Relaxed structures: MnTe2

In MnTe2, one Te atom in 16 was replaced by S or As. All runs used one cell of 24 atoms, in which the atoms and the lattice relaxed.

MnTe2 (Pa-3), spin-polarized, relaxed in LDA (GPAW):
{"group": "Pa-3", "cell": {"a": 6.212}, "sites": [["Mn", "4a", 0, 0, 0], ["Te", "8c", 0.1341, 0.6341, 0.8659]]}

S substituting for Te in MnTe2 (Pa-3), 1 in 16, spin-polarized, relaxed in LDA (GPAW):
{"group": "R3", "cell": {"a": 8.685, "c": 21.569}, "sites": [["Mn", "3a", 0, 0, 0.0012], ["Mn", "3a", 0, 0, 0.5003], ["Mn", "9b", 0.0216, 0.514, 0.4984], ["Mn", "9b", 0.1657, 0.3348, 0.3336], ["S", "3a", 0, 0, 0.8163], ["Te", "3a", 0, 0, 0.1819], ["Te", "3a", 0, 0, 0.316], ["Te", "3a", 0, 0, 0.6857], ["Te", "9b", 0.0108, 0.251, 0.9389], ["Te", "9b", 0.0167, 0.2571, 0.4393], ["Te", "9b", 0.0889, 0.6771, 0.7273], ["Te", "9b", 0.093, 0.6802, 0.2288]]}

As substituting for Te in MnTe2 (Pa-3), 1 in 16, spin-polarized, relaxed in LDA (GPAW):
{"group": "R3", "cell": {"a": 8.739, "c": 21.528}, "sites": [["As", "3a", 0, 0, 0.816], ["Mn", "3a", 0, 0, 0.0005], ["Mn", "3a", 0, 0, 0.5001], ["Mn", "9b", 0.0007, 0.4994, 0.9998], ["Mn", "9b", 0.0099, 0.5072, 0.4991], ["Te", "3a", 0, 0, 0.182], ["Te", "3a", 0, 0, 0.3162], ["Te", "3a", 0, 0, 0.6884], ["Te", "9b", 0.0116, 0.2516, 0.9385], ["Te", "9b", 0.0156, 0.2569, 0.4392], ["Te", "9b", 0.0893, 0.6771, 0.7272], ["Te", "9b", 0.0931, 0.6795, 0.2284]]}
